Relaxed structures: AgIn2

Biaxial strain was applied to AgIn2 in the (001) plane. Positive strain is tensile. The atoms and the rest of the lattice relaxed, so that the only stress is the imposed one.

AgIn2 (I4/mcm), -1% biaxial strain in the (001) plane, relaxed in r2SCAN (doubtful: the k-mesh, or the interpolation on it, may be too coarse):
{"group": "I4/mcm", "cell": {"a": 6.784, "c": 5.788}, "sites": [["Ag", "4a", 0, 0, 0.25], ["In", "8h", 0.156, 0.344, 0.5]]}

AgIn2 (I4/mcm), -1% biaxial strain in the (001) plane, relaxed in PBEsol (doubtful: the k-mesh, or the interpolation on it, may be too coarse):
{"group": "I4/mcm", "cell": {"a": 6.724, "c": 5.719}, "sites": [["Ag", "4a", 0, 0, 0.25], ["In", "8h", 0.1559, 0.3441, 0.5]]}

AgIn2 (I4/mcm), -1% biaxial strain in the (001) plane, relaxed in HSE06 (doubtful: the k-mesh, or the interpolation on it, may be too coarse):
{"group": "I4/mcm", "cell": {"a": 6.89, "c": 5.705}, "sites": [["Ag", "4a", 0, 0, 0.25], ["In", "8h", 0.1556, 0.3444, 0.5]]}

AgIn2 (I4/mcm), -2% biaxial strain in the (001) plane, relaxed in r2SCAN (doubtful: the k-mesh, or the interpolation on it, may be too coarse):
{"group": "I4/mcm", "cell": {"a": 6.716, "c": 5.86}, "sites": [["Ag", "4a", 0, 0, 0.25], ["In", "8h", 0.1572, 0.3428, 0.5]]}

AgIn2 (I4/mcm), -2% biaxial strain in the (001) plane, relaxed in PBEsol (doubtful: the k-mesh, or the interpolation on it, may be too coarse):
{"group": "I4/mcm", "cell": {"a": 6.656, "c": 5.782}, "sites": [["Ag", "4a", 0, 0, 0.25], ["In", "8h", 0.1569, 0.3431, 0.5]]}

AgIn2 (I4/mcm), -2% biaxial strain in the (001) plane, relaxed in HSE06 (doubtful: the k-mesh, or the interpolation on it, may be too coarse):
{"group": "I4/mcm", "cell": {"a": 6.82, "c": 5.787}, "sites": [["Ag", "4a", 0, 0, 0.25], ["In", "8h", 0.1559, 0.3441, 0.5]]}

AgIn2 (I4/mcm), -3% biaxial strain in the (001) plane, relaxed in r2SCAN (doubtful: the k-mesh, or the interpolation on it, may be too coarse):
{"group": "I4/mcm", "cell": {"a": 6.647, "c": 5.929}, "sites": [["Ag", "4a", 0, 0, 0.25], ["In", "8h", 0.1581, 0.3419, 0.5]]}

AgIn2 (I4/mcm), -3% biaxial strain in the (001) plane, relaxed in PBEsol (doubtful: the k-mesh, or the interpolation on it, may be too coarse):
{"group": "I4/mcm", "cell": {"a": 6.588, "c": 5.851}, "sites": [["Ag", "4a", 0, 0, 0.25], ["In", "8h", 0.1578, 0.3422, 0.5]]}

AgIn2 (I4/mcm), -3% biaxial strain in the (001) plane, relaxed in HSE06 (doubtful: the k-mesh, or the interpolation on it, may be too coarse):
{"group": "I4/mcm", "cell": {"a": 6.75, "c": 5.848}, "sites": [["Ag", "4a", 0, 0, 0.25], ["In", "8h", 0.1562, 0.3438, 0.5]]}

AgIn2 (I4/mcm), -3% biaxial strain in the (001) plane, other dimensions held, relaxed in r2SCAN (doubtful: the k-mesh, or the interpolation on it, may be too coarse):
{"group": "I4/mcm", "cell": {"a": 6.647, "c": 5.736}, "sites": [["Ag", "4a", 0, 0, 0.25], ["In", "8h", 0.1562, 0.3438, 0.5]]}

AgIn2 (I4/mcm), -3% biaxial strain in the (001) plane, other dimensions held, relaxed in PBEsol (doubtful: the k-mesh, or the interpolation on it, may be too coarse):
{"group": "I4/mcm", "cell": {"a": 6.588, "c": 5.666}, "sites": [["Ag", "4a", 0, 0, 0.25], ["In", "8h", 0.1559, 0.3441, 0.5]]}

AgIn2 (I4/mcm), -3% biaxial strain in the (001) plane, other dimensions held, relaxed in HSE06 (doubtful: the k-mesh, or the interpolation on it, may be too coarse):
{"group": "I4/mcm", "cell": {"a": 6.75, "c": 5.619}, "sites": [["Ag", "4a", 0, 0, 0.25], ["In", "8h", 0.1552, 0.3448, 0.5]]}
